Computed properties of Li2Be2PBi (P4mm)

This crystal was built from Li2Be2PAs (P4mm) by replacing As by Bi.

Method
Structure relaxed by r2SCAN in the program VASP. Relaxed separately: PBEsol (VASP).

Computing times, on virtual CPUs of a shared Intel Xeon server
Method | k-points | One run
r2SCAN (VASP) | 8×8×5 | not given
PBEsol (VASP) | 8×8×5 | not given
SCAN (GPAW) | 8×8×5 | 2.4 min on 2 CPUs
HSE06 (VASP) | 4×4×3 | not given
HSEsol (VASP) | 4×4×3 | not given
One run is the wall time to compute the 6-atom cell from scratch, at fixed geometry with those k-points, plus any analysis of its bands, orbitals and charges, which differs between methods. Semilocal runs correct the energies, forces and stresses of HSE06 (VASP) and HSEsol (VASP) for a coarse k-mesh, and a single run's time leaves them out.

Spin-orbit coupling is left out of the properties listed below, though the crystal holds Bi. The formation energy's elemental references include orthorhombic P. For the thermal conductivity, force constants were fitted to randomly displaced supercells, with k-meshes of their own, for the phonons' Boltzmann equation with three-phonon, four-phonon and isotope scattering. The crystal is perfect, ordered and at its 0 K volume, and conduction and scattering by electrons are left out. With PBEsol, half of about 90 measured crystals came within a fifth and nine in ten within a factor of 1.7, not counting the softest and most anharmonic, for which no value is given. Heat that tunnels between modes is added, by Wigner's formula. Where vibrations are sensitive to thermal motion, as here, PBEsol has typically come out a sixth too low. A random alloy can conduct several times less than an ordered one, and tens of times less if its masses differ widely.

Structure
data_Li2Be2PBi
_symmetry_space_group_name_H-M 'P4mm'
_symmetry_Int_Tables_number 99
_cell_length_a 3.869
_cell_length_b 3.869
_cell_length_c 6.439
_cell_angle_alpha 90
_cell_angle_beta 90
_cell_angle_gamma 90
loop_
_atom_site_label
_atom_site_fract_x
_atom_site_fract_y
_atom_site_fract_z
Li1 0 0 0.983
Li2 0.5 0.5 0.2797
Be1 0 0.5 0.6847
P1 0.5 0.5 0.8779
Bi1 0 0 0.427

Properties
Property | r2SCAN | PBEsol
Band gap (eV) | 0.71 | 0.28
Formation energy (eV/atom) | −0.314 | −0.256
Volume per atom (Å³) | 16.06 | 15.74
Mean lattice thermal conductivity at 300 K (W/(m K)) | n/a | 3.63

In r2SCAN the gap is indirect; the valence edge is mainly Bi p and P p. AK13 in the program VASP disagrees on the band gap, giving 1.17 eV.

Stability
At 0 K, PBEsol finds no imaginary vibration at the zone centre.